Relaxed structures: Hg3Zn3TeS2Se3

In Hg3Zn3TeS2Se3, every Hg atom was replaced by Mg, Cd or Pb. Each began in the structure of Hg3Zn3TeS2Se3, and the atoms and the lattice relaxed within its symmetry.

Pb3Zn3TeS2Se3 (P31m), held on the lattice of Hg3Zn3TeS2Se3, relaxed in PBE:
{"group": "P31m", "cell": {"a": 7.287, "c": 6.948}, "sites": [["Pb", "3c", 0, 0.4053, 0.5105], ["S", "2b", "1/3", "2/3", 0.2904], ["Se", "3c", 0, 0.3196, 0.9208], ["Te", "1a", 0, 0, 0.411], ["Zn", "1a", 0, 0, 0.0344], ["Zn", "2b", "1/3", "2/3", 0.9649]]}
